Relaxed structures: Ge2SiN4

Biaxial strain was applied to Ge2SiN4 in the (001) plane. Positive strain is tensile. Indices refer to the conventional cell of the ordered crystal (P21/m). On the hexagonal axes of the simpler crystal in which Si and Ge aren't told apart, (001) is of the type {10-10}. The atoms and the rest of the lattice relaxed, so that the only stress is the imposed one.

Ge2SiN4 (P21/m), relaxed in PBE (VASP):
{"group": "P2_1/m", "cell": {"a": 7.938, "b": 3.045, "c": 7.97, "beta": 119.58}, "sites": [["Ge", "2e", 0.1667, 0.25, 0.7625], ["Ge", "2e", 0.405, 0.75, 0.1772], ["N", "2e", 0.0166, 0.75, 0.6943], ["N", "2e", 0.2988, 0.75, 0.3408], ["N", "2e", 0.328, 0.25, 0.0283], ["N", "2e", 0.3295, 0.25, 0.6581], ["Si", "2e", 0.235, 0.25, 0.4095]]}

Ge2SiN4 (P21/m), -3% biaxial strain in the (001) plane, relaxed in PBE (VASP):
{"group": "P2_1/m", "cell": {"a": 7.7, "b": 2.954, "c": 8.04, "beta": 118.23}, "sites": [["Ge", "2e", 0.1627, 0.25, 0.7643], ["Ge", "2e", 0.401, 0.75, 0.1745], ["N", "2e", 0.0088, 0.75, 0.6897], ["N", "2e", 0.3112, 0.75, 0.3513], ["N", "2e", 0.3181, 0.25, 0.0246], ["N", "2e", 0.3325, 0.25, 0.664], ["Si", "2e", 0.246, 0.25, 0.4218]]}

Ge2SiN4 (P21/m), -1.5% biaxial strain in the (001) plane, relaxed in PBE (VASP):
{"group": "P2_1/m", "cell": {"a": 7.819, "b": 2.999, "c": 8.006, "beta": 118.92}, "sites": [["Ge", "2e", 0.1648, 0.25, 0.7632], ["Ge", "2e", 0.4031, 0.75, 0.1757], ["N", "2e", 0.0128, 0.75, 0.6921], ["N", "2e", 0.305, 0.75, 0.3461], ["N", "2e", 0.3233, 0.25, 0.0263], ["N", "2e", 0.3309, 0.25, 0.6609], ["Si", "2e", 0.2405, 0.25, 0.4156]]}

Ge2SiN4 (P21/m), +1.5% biaxial strain in the (001) plane, relaxed in PBE (VASP):
{"group": "P2_1/m", "cell": {"a": 7.934, "b": 3.091, "c": 7.968, "beta": 119.12}, "sites": [["Ge", "2e", 0.2277, 0.75, 0.4065], ["Ge", "2e", 0.4067, 0.25, 0.1686], ["N", "2e", 0.0428, 0.25, 0.7073], ["N", "2e", 0.3018, 0.25, 0.3323], ["N", "2e", 0.3237, 0.75, 0.0202], ["N", "2e", 0.3274, 0.75, 0.6718], ["Si", "2e", 0.1742, 0.75, 0.7706]]}

Ge2SiN4 (P21/m), +3% biaxial strain in the (001) plane, relaxed in PBE (VASP):
{"group": "P2_1/m", "cell": {"a": 7.898, "b": 3.136, "c": 7.935, "beta": 117.82}, "sites": [["Ge", "2e", 0.2272, 0.75, 0.4077], ["Ge", "2e", 0.409, 0.25, 0.1703], ["N", "2e", 0.0434, 0.25, 0.7133], ["N", "2e", 0.3031, 0.25, 0.336], ["N", "2e", 0.325, 0.75, 0.0235], ["N", "2e", 0.3263, 0.75, 0.673], ["Si", "2e", 0.1739, 0.75, 0.7759]]}

Ge2SiN4 (P21/m), +3% biaxial strain in the (001) plane, other dimensions held, relaxed in PBE (VASP):
{"group": "P2_1/m", "cell": {"a": 8.029, "b": 3.136, "c": 8.065, "beta": 118.94}, "sites": [["Ge", "2e", 0.2249, 0.75, 0.4063], ["Ge", "2e", 0.4062, 0.25, 0.1705], ["N", "2e", 0.0455, 0.25, 0.7096], ["N", "2e", 0.2993, 0.25, 0.3326], ["N", "2e", 0.3243, 0.75, 0.0222], ["N", "2e", 0.3278, 0.75, 0.6723], ["Si", "2e", 0.1769, 0.75, 0.7733]]}
